Relaxed structures: LaPd4Zn8

In LaPd4Zn8, one Zn atom in 16 (14-fold site) was replaced by Ni, Ga or Cd. All runs used one cell of 26 atoms, in which the atoms and the lattice relaxed.

LaPd4Zn8 (C2/m), relaxed in r2SCAN:
{"group": "C2/m", "cell": {"a": 10.315, "b": 8.795, "c": 5.419, "beta": 121.38}, "sites": [["La", "2a", 0, 0, 0], ["Pd", "4e", 0.25, 0.25, 0], ["Pd", "4f", 0.25, 0.25, 0.5], ["Zn", "4g", 0, 0.3528, 0], ["Zn", "4h", 0, 0.2238, 0.5], ["Zn", "4i", 0.1473, 0.5, 0.6488], ["Zn", "4i", 0.2241, 0, 0.7238]]}

LaPd4Zn8 (C2/m), relaxed in PBEsol:
{"group": "C2/m", "cell": {"a": 10.247, "b": 8.738, "c": 5.378, "beta": 121.4}, "sites": [["La", "2a", 0, 0, 0], ["Pd", "4e", 0.25, 0.25, 0], ["Pd", "4f", 0.25, 0.25, 0.5], ["Zn", "4g", 0, 0.3519, 0], ["Zn", "4h", 0, 0.2221, 0.5], ["Zn", "4i", 0.1482, 0.5, 0.6492], ["Zn", "4i", 0.2223, 0, 0.7221]]}

LaPd4Zn8 (C2/m), relaxed in r2SCAN+rVV10:
{"group": "C2/m", "cell": {"a": 10.267, "b": 8.754, "c": 5.395, "beta": 121.39}, "sites": [["La", "2a", 0, 0, 0], ["Pd", "4e", 0.25, 0.25, 0], ["Pd", "4f", 0.25, 0.25, 0.5], ["Zn", "4g", 0, 0.3531, 0], ["Zn", "4h", 0, 0.2233, 0.5], ["Zn", "4i", 0.147, 0.5, 0.6486], ["Zn", "4i", 0.2235, 0, 0.7232]]}

LaPd4Zn8 (C2/m), relaxed in HSE12s:
{"group": "C2/m", "cell": {"a": 10.426, "b": 8.901, "c": 5.449, "beta": 121.17}, "sites": [["La", "2a", 0, 0, 0], ["Pd", "4e", 0.25, 0.25, 0], ["Pd", "4f", 0.25, 0.25, 0.5], ["Zn", "4g", 0, 0.3494, 0], ["Zn", "4h", 0, 0.223, 0.5], ["Zn", "4i", 0.1508, 0.5, 0.6522], ["Zn", "4i", 0.2232, 0, 0.7228]]}

LaPd4Zn8 (C2/m), relaxed in HSE06:
{"group": "C2/m", "cell": {"a": 10.406, "b": 8.878, "c": 5.446, "beta": 121.21}, "sites": [["La", "2a", 0, 0, 0], ["Pd", "4e", 0.25, 0.25, 0], ["Pd", "4f", 0.25, 0.25, 0.5], ["Zn", "4g", 0, 0.3497, 0], ["Zn", "4h", 0, 0.2227, 0.5], ["Zn", "4i", 0.1504, 0.5, 0.6519], ["Zn", "4i", 0.2231, 0, 0.7227]]}

Ni substituting for Zn (14-fold site) in LaPd4Zn8 (C2/m), 1 in 16, relaxed in r2SCAN (doubtful: the cells may differ in a second way, such as a distortion that only some of them made, so their differences needn't come from the stated change):
26
Lattice="-4.361 4.3953 -2.7625 -4.361 -4.3953 -2.7625 -4.2816 4.3953 8.1583" pbc="T T T"
Zn -8.716 1.956 -2.823
Zn -6.738 -0.001 -2.705
Zn -4.386 -1.293 -2.574
Zn -4.386 1.292 -2.574
Pd -6.627 2.265 -1.395
Zn -5.607 -0.001 -0.159
Zn -2.96 -0.001 -0.105
Zn -4.355 2.438 -0.06
Zn -6.245 4.394 -0.049
Zn -8.724 3.109 0.091
Pd -6.462 -2.159 1.321
Pd -6.462 2.157 1.321
Pd -2.266 2.129 1.367
Ni -9.835 4.394 2.016
Zn -6.767 -0.001 2.641
Zn -8.716 2.085 2.621
La -12.721 4.394 2.633
Zn -7.478 4.394 2.619
La -4.358 4.394 2.711
Zn -4.363 1.285 2.853
Pd -10.757 2.281 4.031
Pd -6.592 2.332 4.041
Pd -10.757 6.508 4.031
Pd -6.592 6.457 4.041
Zn -4.355 2.309 5.384
Zn -6.208 4.394 5.529

Ni substituting for Zn (14-fold site) in LaPd4Zn8 (C2/m), 1 in 16, relaxed in PBEsol (doubtful: the cells may differ in a second way, such as a distortion that only some of them made, so their differences needn't come from the stated change):
26
Lattice="-4.3353 4.3678 -2.7351 -4.3353 -4.3678 -2.7351 -4.2584 4.3678 8.0807" pbc="T T T"
Zn -8.662 1.944 -2.795
Zn -6.711 -0.001 -2.68
Zn -4.36 -1.291 -2.601
Zn -4.36 1.29 -2.601
Pd -6.57 2.235 -1.384
Zn -5.582 -0.001 -0.11
Zn -2.931 -0.001 -0.085
Zn -4.327 2.423 -0.06
Zn -6.207 4.367 -0.052
Zn -8.674 3.088 0.079
Pd -6.431 -2.159 1.309
Pd -6.431 2.157 1.309
Pd -2.235 2.131 1.351
Ni -9.817 4.367 2.072
Zn -6.735 -0.001 2.626
Zn -8.658 2.045 2.599
La -12.654 4.367 2.617
Zn -7.438 4.367 2.624
La -4.339 4.367 2.681
Zn -4.339 1.278 2.814
Pd -10.708 2.27 3.983
Pd -6.54 2.304 4.001
Pd -6.54 6.43 4.001
Pd -10.708 6.465 3.983
Zn -4.323 2.321 5.334
Zn -6.155 4.367 5.476

Ni substituting for Zn (14-fold site) in LaPd4Zn8 (C2/m), 1 in 16, relaxed in r2SCAN+rVV10 (doubtful: the cells may differ in a second way, such as a distortion that only some of them made, so their differences needn't come from the stated change):
26
Lattice="-4.3378 4.3722 -2.7484 -4.3378 -4.3722 -2.7484 -4.2633 4.3722 8.1235" pbc="T T T"
Zn -8.668 1.94 -2.814
Zn -6.71 -0.001 -2.688
Zn -4.358 -1.283 -2.558
Zn -4.358 1.282 -2.558
Pd -6.594 2.258 -1.389
Zn -5.576 -0.001 -0.156
Zn -2.954 -0.001 -0.118
Zn -4.331 2.43 -0.065
Zn -6.216 4.371 -0.041
Zn -8.681 3.096 0.1
Pd -6.423 -2.143 1.317
Pd -6.423 2.141 1.317
Pd -2.256 2.113 1.359
Ni -9.804 4.371 2.041
Zn -6.741 -0.001 2.641
Zn -8.667 2.059 2.607
La -12.675 4.371 2.627
Zn -7.446 4.371 2.603
La -4.338 4.371 2.699
Zn -4.343 1.275 2.848
Pd -10.694 2.279 4.014
Pd -6.562 2.322 4.025
Pd -6.562 6.421 4.025
Pd -10.694 6.464 4.014
Zn -4.329 2.312 5.355
Zn -6.166 4.371 5.508

Ni substituting for Zn (14-fold site) in LaPd4Zn8 (C2/m), 1 in 16, relaxed in HSE12s (doubtful: the cells may differ in a second way, such as a distortion that only some of them made, so their differences needn't come from the stated change):
26
Lattice="-4.4166 4.4604 -2.7963 -4.4166 -4.4604 -2.7963 -4.299 4.4604 8.1994" pbc="T T T"
Pd -6.633 -2.216 -4.162
Pd -6.633 2.214 -4.162
Zn -6.814 -0.001 -2.754
Zn -8.83 1.992 -2.82
Zn -4.466 -1.363 -2.711
Zn -4.466 1.362 -2.711
Pd -6.655 2.238 -1.414
Zn -5.701 -0.001 -0.092
Zn -6.302 4.46 -0.104
Zn -2.886 -0.001 0.021
Zn -4.413 2.467 -0.024
Zn -8.827 3.128 -0.039
Pd -6.597 2.251 1.315
Pd -6.597 6.668 1.315
Pd -2.238 2.221 1.382
Ni -9.84 4.46 1.889
Zn -6.831 -0.001 2.583
Zn -8.828 2.125 2.646
La -12.7 4.46 2.623
Zn -7.549 4.46 2.749
La -4.415 4.46 2.712
Zn -4.411 1.331 2.757
Pd -6.615 2.335 4.043
Pd -6.615 6.584 4.043
Zn -4.412 2.334 5.442
Zn -6.27 4.46 5.542

Ni substituting for Zn (14-fold site) in LaPd4Zn8 (C2/m), 1 in 16, relaxed in HSE06 (doubtful: the cells may differ in a second way, such as a distortion that only some of them made, so their differences needn't come from the stated change):
26
Lattice="-4.4104 4.4487 -2.7924 -4.4104 -4.4487 -2.7924 -4.2935 4.4487 8.1888" pbc="T T T"
Pd -6.615 -2.196 -4.162
Pd -6.615 2.194 -4.162
Zn -6.804 -0.001 -2.753
Zn -8.818 1.986 -2.825
Zn -4.456 -1.352 -2.698
Zn -4.456 1.351 -2.698
Pd -6.655 2.237 -1.415
Zn -5.693 -0.001 -0.1
Zn -6.294 4.448 -0.104
Zn -2.892 -0.001 0.005
Zn -4.408 2.462 -0.032
Zn -8.814 3.122 -0.027
Pd -6.579 2.239 1.312
Pd -6.579 6.657 1.312
Pd -2.244 2.21 1.378
Ni -9.847 4.448 1.911
Zn -6.824 -0.001 2.586
Zn -8.808 2.117 2.642
La -12.701 4.448 2.62
Zn -7.539 4.448 2.738
La -4.408 4.448 2.708
Zn -4.404 1.325 2.766
Pd -6.604 2.332 4.037
Pd -6.604 6.564 4.037
Zn -4.398 2.33 5.434
Zn -6.257 4.448 5.538

Ga substituting for Zn (14-fold site) in LaPd4Zn8 (C2/m), 1 in 16, relaxed in r2SCAN:
26
Lattice="-4.4054 4.3956 -2.7227 -4.4054 -4.3956 -2.7227 -4.3874 4.3956 8.1383" pbc="T T T"
Zn -8.799 1.95 -2.769
Zn -6.865 0 -2.666
Zn -4.394 -1.296 -2.552
Zn -4.394 1.296 -2.552
Pd -6.678 2.285 -1.373
Zn -5.718 0 -0.161
Zn -3.124 0 -0.182
La -0.042 0 -0.005
Zn -4.393 2.445 -0.046
Zn -6.355 4.396 0.045
Zn -8.791 3.094 0.103
Pd -6.518 -2.123 1.343
Pd -6.518 2.123 1.343
Pd -2.273 2.11 1.349
Ga -10.122 4.396 2.561
Zn -7.54 4.396 2.589
Zn -6.841 0 2.73
Zn -8.774 1.941 2.663
La -4.426 4.396 2.714
Zn -4.386 1.302 2.826
Pd -10.901 2.288 4.052
Pd -6.653 2.266 4.064
Pd -10.901 6.503 4.052
Pd -6.653 6.525 4.064
Zn -4.369 2.454 5.386
Zn -6.348 4.396 5.446

Ga substituting for Zn (14-fold site) in LaPd4Zn8 (C2/m), 1 in 16, relaxed in PBEsol:
26
Lattice="-4.3854 4.373 -2.6959 -4.3854 -4.373 -2.6959 -4.3651 4.373 8.0545" pbc="T T T"
Zn -4.372 -1.3 -2.667
Zn -6.839 0 -2.68
Zn -4.372 1.3 -2.667
Zn -8.759 1.941 -2.711
Pd -10.941 2.187 -1.365
Pd -6.575 2.197 -1.359
Zn -5.706 0 -0.029
Zn -3.102 0 -0.033
La -0.045 0 -0.002
Zn -4.374 2.432 -0.015
Zn -8.745 3.073 -0.031
Zn -6.321 4.373 -0.003
Pd -10.93 2.194 1.326
Pd -6.556 2.186 1.331
Pd -2.19 2.176 1.337
Zn -6.805 0 2.659
Zn -4.359 1.3 2.665
Zn -8.731 1.922 2.676
Ga -10.079 4.373 2.662
Zn -7.502 4.373 2.694
La -4.415 4.373 2.684
Pd -10.924 2.201 4.009
Pd -6.545 2.179 4.022
Pd -10.924 6.545 4.009
Zn -4.346 2.451 5.371
Zn -6.32 4.373 5.359

Ga substituting for Zn (14-fold site) in LaPd4Zn8 (C2/m), 1 in 16, relaxed in r2SCAN+rVV10:
26
Lattice="-4.3841 4.3742 -2.7105 -4.3841 -4.3742 -2.7105 -4.3668 4.3742 8.103" pbc="T T T"
Zn -8.757 1.936 -2.76
Zn -6.836 0 -2.651
Zn -4.373 -1.288 -2.541
Zn -4.373 1.288 -2.541
Pd -6.649 2.277 -1.367
Zn -5.688 0 -0.163
Zn -3.11 0 -0.183
La -0.042 0 -0.004
Zn -4.373 2.438 -0.05
Zn -6.319 4.374 0.048
Zn -8.75 3.081 0.104
Pd -6.486 -2.111 1.337
Pd -6.486 2.111 1.337
Pd -2.265 2.097 1.343
Zn -8.733 1.925 2.649
Ga -10.071 4.374 2.554
Zn -7.502 4.374 2.578
Zn -6.813 0 2.722
La -4.403 4.374 2.702
Zn -4.366 1.293 2.815
Pd -10.847 2.28 4.035
Pd -6.624 2.257 4.047
Pd -10.847 6.469 4.035
Pd -6.624 6.491 4.047
Zn -4.349 2.449 5.36
Zn -6.313 4.374 5.427

Ga substituting for Zn (14-fold site) in LaPd4Zn8 (C2/m), 1 in 16, relaxed in HSE12s:
26
Lattice="-4.4706 4.4532 -2.7316 -4.4706 -4.4532 -2.7316 -4.4464 4.4532 8.1554" pbc="T T T"
Zn -4.459 -1.345 -2.714
Zn -6.965 0 -2.721
Zn -4.459 1.345 -2.714
Zn -8.924 1.989 -2.746
Pd -11.145 2.229 -1.385
Pd -6.696 2.237 -1.378
Zn -5.854 0 -0.029
Zn -3.134 0 -0.039
La -0.039 0 -0.003
Zn -4.453 2.465 -0.015
Zn -8.905 3.106 -0.028
Zn -6.446 4.453 -0.004
Pd -11.135 2.241 1.342
Pd -6.674 2.224 1.346
Pd -2.226 2.217 1.353
Zn -6.937 0 2.692
Zn -4.435 1.347 2.703
Zn -8.895 1.998 2.706
Ga -10.302 4.453 2.694
Zn -7.648 4.453 2.738
La -4.523 4.453 2.716
Pd -11.136 2.24 4.053
Pd -6.665 2.212 4.073
Pd -11.136 6.667 4.053
Zn -4.425 2.455 5.438
Zn -6.434 4.453 5.423

Ga substituting for Zn (14-fold site) in LaPd4Zn8 (C2/m), 1 in 16, relaxed in HSE06:
26
Lattice="-4.4604 4.4453 -2.7308 -4.4604 -4.4453 -2.7308 -4.4329 4.4453 8.1476" pbc="T T T"
Zn -4.449 -1.34 -2.709
Zn -6.952 0 -2.72
Zn -4.449 1.34 -2.709
Zn -8.901 1.983 -2.749
Pd -11.114 2.228 -1.388
Pd -6.682 2.236 -1.379
Zn -5.839 0 -0.036
Zn -3.133 0 -0.045
La -0.046 0 -0.004
Zn -4.441 2.462 -0.018
Zn -8.882 3.101 -0.028
Zn -6.427 4.445 -0.004
Pd -11.108 2.234 1.337
Pd -6.654 2.217 1.343
Pd -2.222 2.21 1.351
Zn -6.92 0 2.689
Zn -4.422 1.344 2.703
Zn -8.871 1.991 2.701
Ga -10.273 4.445 2.685
Zn -7.632 4.445 2.734
La -4.513 4.445 2.715
Pd -11.105 2.237 4.046
Pd -11.105 6.654 4.046
Pd -6.648 2.211 4.068
Zn -4.41 2.454 5.432
Zn -6.415 4.445 5.417

Cd substituting for Zn (14-fold site) in LaPd4Zn8 (C2/m), 1 in 16, relaxed in r2SCAN:
26
Lattice="-4.4196 4.4307 -2.7265 -4.4196 -4.4307 -2.7265 -4.3975 4.4307 8.1432" pbc="T T T"
Zn -6.864 0 -2.736
Zn -8.838 1.985 -2.72
La -4.451 4.431 -2.705
Pd -6.609 -2.202 -1.367
Pd -6.609 2.202 -1.367
Pd -2.246 -2.138 -1.349
Pd -2.246 2.138 -1.349
La -8.758 0 -0.038
Zn -5.69 0 -0.002
Zn -4.418 2.446 0.006
Zn -8.843 3.12 -0.033
Zn -6.402 4.431 -0.002
Zn -3.125 0 0.104
Pd -6.636 2.211 1.338
Zn -6.837 0 2.704
Zn -4.424 1.311 2.693
Zn -8.831 1.862 2.695
Cd -10.049 4.431 2.721
Zn -7.376 4.431 2.657
Pd -6.632 2.255 4.045
Pd -6.632 6.607 4.045
Pd -2.217 2.22 4.064
Zn -4.412 2.568 5.421
Zn -8.843 3.118 5.385
Zn -6.417 4.431 5.397
Zn -8.843 5.743 5.385

Cd substituting for Zn (14-fold site) in LaPd4Zn8 (C2/m), 1 in 16, relaxed in PBEsol:
26
Lattice="-4.3907 4.402 -2.7021 -4.3907 -4.402 -2.7021 -4.3726 4.402 8.0768" pbc="T T T"
Zn -4.416 -1.312 -2.704
Zn -6.84 0 -2.71
Zn -4.416 1.312 -2.704
Zn -8.783 1.953 -2.702
Pd -6.583 2.199 -1.353
Pd -2.219 -2.138 -1.336
Pd -2.219 2.138 -1.336
La -8.708 0 -0.029
Zn -5.665 0 -0.028
La -0.028 0 0.013
Zn -4.393 2.449 0
Zn -8.784 3.09 -0.014
Zn -6.345 4.402 0.002
Zn -3.096 0 0.063
Pd -6.583 -2.185 1.33
Pd -6.583 2.185 1.33
Pd -2.192 2.203 1.349
Zn -7.329 4.402 2.629
Zn -6.806 0 2.689
Zn -4.393 1.312 2.689
Zn -8.776 1.851 2.671
Cd -9.988 4.402 2.694
Pd -6.6 2.244 4.016
Pd -6.6 6.56 4.016
Zn -4.386 2.551 5.373
Zn -6.363 4.402 5.36

Cd substituting for Zn (14-fold site) in LaPd4Zn8 (C2/m), 1 in 16, relaxed in r2SCAN+rVV10:
26
Lattice="-4.3973 4.4071 -2.7221 -4.3973 -4.4071 -2.7221 -4.3646 4.4071 8.1127" pbc="T T T"
Zn -6.839 0 -2.751
Zn -8.793 1.955 -2.693
Pd -6.519 -2.139 -1.372
Pd -6.519 2.139 -1.372
Pd -2.286 -2.084 -1.348
Pd -2.286 2.084 -1.348
Zn -8.794 3.107 -0.154
La -8.714 0 -0.04
La -0.036 0 0.023
Zn -4.396 2.452 0.03
Zn -6.352 4.407 -0.025
Zn -5.659 0 0.114
Zn -3.111 0 0.193
Pd -10.928 2.21 1.3
Pd -6.658 2.254 1.324
Pd -6.658 6.56 1.324
Zn -4.397 1.3 2.568
Zn -6.808 0 2.673
Zn -8.778 1.851 2.709
Cd -9.993 4.407 2.749
Zn -7.342 4.407 2.754
Pd -6.531 2.197 4.022
Zn -8.778 3.104 5.266
Zn -8.778 5.71 5.266
Zn -4.381 2.556 5.431
Zn -6.356 4.407 5.351

Cd substituting for Zn (14-fold site) in LaPd4Zn8 (C2/m), 1 in 16, relaxed in HSE12s:
26
Lattice="-4.4811 4.4824 -2.7405 -4.4811 -4.4824 -2.7405 -4.4555 4.4824 8.1802" pbc="T T T"
Zn -4.506 -1.358 -2.74
Zn -6.973 0 -2.743
Zn -4.506 1.358 -2.74
Zn -8.963 1.997 -2.745
Pd -2.263 -2.181 -1.356
Pd -6.719 2.243 -1.376
Pd -2.263 2.181 -1.356
La -8.89 0 -0.03
Zn -5.803 0 -0.031
Zn -3.136 0 0.044
La -0.025 0 0.01
Zn -4.482 2.485 -0.005
Zn -8.96 3.124 -0.021
Zn -6.476 4.482 -0.003
Pd -6.713 -2.23 1.344
Pd -6.713 2.23 1.344
Pd -2.238 2.239 1.365
Zn -6.937 0 2.713
Zn -4.479 1.358 2.72
Zn -8.946 1.915 2.703
Cd -10.216 4.482 2.714
Zn -7.478 4.482 2.674
Pd -6.725 2.287 4.066
Pd -6.725 6.678 4.066
Zn -4.464 2.567 5.444
Zn -6.49 4.482 5.432

Cd substituting for Zn (14-fold site) in LaPd4Zn8 (C2/m), 1 in 16, relaxed in HSE06:
26
Lattice="-4.469 4.4706 -2.741 -4.469 -4.4706 -2.741 -4.4429 4.4706 8.1804" pbc="T T T"
Zn -4.495 -1.352 -2.739
Zn -6.955 0 -2.747
Zn -4.495 1.352 -2.739
Zn -8.939 1.99 -2.746
Pd -2.256 -2.175 -1.356
Pd -6.701 2.237 -1.376
Pd -2.256 2.175 -1.356
La -8.859 0 -0.033
Zn -5.78 0 -0.035
La -0.024 0 0.01
Zn -4.47 2.481 -0.005
Zn -8.938 3.119 -0.019
Zn -6.46 4.471 -0.003
Zn -3.129 0 0.051
Pd -6.695 -2.222 1.343
Pd -6.695 2.222 1.343
Pd -2.232 2.233 1.365
Zn -6.918 0 2.714
Zn -4.469 1.352 2.722
Zn -8.924 1.901 2.701
Cd -10.18 4.471 2.713
Zn -7.45 4.471 2.668
Pd -6.711 2.282 4.065
Pd -6.711 6.66 4.065
Zn -4.455 2.57 5.442
Zn -6.475 4.471 5.43
